Relaxed structures: PbZn4Se5

Hydrostatic pressure was applied to PbZn4Se5. The atoms and the lattice relaxed at each pressure.

PbZn4Se5 (I4/mmm), unstable to distortion according to a learned potential, relaxed in PBE (VASP):
{"group": "I4/mmm", "cell": {"a": 4.005, "c": 27.218}, "sites": [["Pb", "2a", 0, 0, 0], ["Se", "2b", 0, 0, 0.5], ["Se", "4e", 0, 0, 0.1086], ["Se", "4e", 0, 0, 0.2974], ["Zn", "4e", 0, 0, 0.2031], ["Zn", "4e", 0, 0, 0.3929]]}

PbZn4Se5 (I4/mmm), at 1.5 GPa, relaxed in PBE (VASP):
{"group": "I4/mmm", "cell": {"a": 3.969, "c": 27.037}, "sites": [["Pb", "2a", 0, 0, 0], ["Se", "2b", 0, 0, 0.5], ["Se", "4e", 0, 0, 0.1084], ["Se", "4e", 0, 0, 0.2977], ["Zn", "4e", 0, 0, 0.2031], ["Zn", "4e", 0, 0, 0.3934]]}

PbZn4Se5 (I4/mmm), at 3 GPa, relaxed in PBE (VASP):
{"group": "I4/mmm", "cell": {"a": 3.938, "c": 26.872}, "sites": [["Pb", "2a", 0, 0, 0], ["Se", "2b", 0, 0, 0.5], ["Se", "4e", 0, 0, 0.1081], ["Se", "4e", 0, 0, 0.2979], ["Zn", "4e", 0, 0, 0.2032], ["Zn", "4e", 0, 0, 0.3939]]}

PbZn4Se5 (I4/mmm), at 4.5 GPa, relaxed in PBE (VASP):
{"group": "I4/mmm", "cell": {"a": 3.91, "c": 26.713}, "sites": [["Pb", "2a", 0, 0, 0], ["Se", "2b", 0, 0, 0.5], ["Se", "4e", 0, 0, 0.108], ["Se", "4e", 0, 0, 0.2981], ["Zn", "4e", 0, 0, 0.2033], ["Zn", "4e", 0, 0, 0.3944]]}
